Relaxed structures: MgCdGa4O8

The amount of Sn in MgCdGa4O8 was varied, by putting it in place of one Ga atom in cells of 28 and 14 atoms. In each cell the atoms and the lattice relaxed.

MgCdGa4O8 (F-43m), relaxed in PBE+D3(BJ) (CP2K):
{"group": "F-43m", "cell": {"a": 8.594}, "sites": [["Cd", "4d", 0.25, 0.25, 0.75], ["Ga", "16e", 0.1255, 0.1255, 0.3745], ["Mg", "4a", 0, 0, 0], ["O", "16e", 0.1072, 0.1072, 0.6072], ["O", "16e", 0.1369, 0.1369, 0.1369]]}

Sn substituting for Ga in MgCdGa4O8 (F-43m), 12.5% Sn, relaxed in PBE (VASP):
28
Lattice="0 -6.197 0.0366 -6.1395 0 0 0 0.0517 -8.7362" pbc="T T T"
O -3.07 -4.342 -7.787
O -3.07 -1.699 -7.814
Ga -4.594 -3.004 -7.683
Ga -1.546 -3.004 -7.683
O 0 -4.433 -7.588
O 0 -1.648 -7.529
Cd -3.07 -6.118 -6.573
O -4.712 -3.018 -5.553
O -1.428 -3.018 -5.553
Sn 0 -4.615 -5.437
Ga 0 -1.525 -5.446
O -4.779 -0.035 -5.277
O -1.36 -0.035 -5.277
Mg -3.07 -3.07 -4.302
O 0 -1.318 -3.425
O 0 -4.895 -3.323
Ga -4.585 -0.026 -3.217
Ga -1.555 -0.026 -3.217
O -3.07 -4.8 -3.134
O -3.07 -1.402 -3.132
Cd 0 -3.066 -2.161
O -4.452 -0.001 -1.184
O -1.687 -0.001 -1.184
Ga -3.07 -4.641 -1.074
Ga -3.07 -1.538 -1.086
O -4.378 -3.087 -0.934
O -1.761 -3.087 -0.934
Mg 0 -0.015 -0.032

Sn substituting for Ga in MgCdGa4O8 (F-43m), 25% Sn, relaxed in PBE (VASP):
14
Lattice="-3.0931 3.0931 4.3743 3.0931 3.0931 4.3743 0 6.3092 -0.0869" pbc="T T T"
Mg 0 6.309 -0.086
O 0 1.726 1.13
O 0 4.547 1.159
O -1.431 3.157 3.154
O 1.431 3.157 3.154
Ga 0 4.682 3.244
Sn 0 7.841 3.205
O -1.362 6.193 3.406
O 1.362 6.193 3.406
O 0 4.902 5.283
O 0 7.556 5.332
Ga -1.551 6.233 5.438
Ga 1.551 6.233 5.438
Cd 0 9.43 6.455

Sn substituting for Ga in MgCdGa4O8 (F-43m), 25% Sn, relaxed in PBE+D3(BJ) (CP2K):
14
Lattice="-3.0807 3.0807 4.3568 3.0807 3.0807 4.3568 0 6.3066 -0.1027" pbc="T T T"
O 0 1.737 1.114
O 0 4.542 1.145
O -1.424 3.162 3.128
O 1.424 3.162 3.128
Ga 0 4.669 3.223
Sn 0 7.826 3.18
O -1.364 6.165 3.389
O 1.364 6.165 3.389
O 0 4.883 5.261
O 0 7.53 5.319
Ga -1.548 6.217 5.412
Ga 1.548 6.217 5.412
Cd 0 9.414 6.414
Mg 0 6.164 8.712
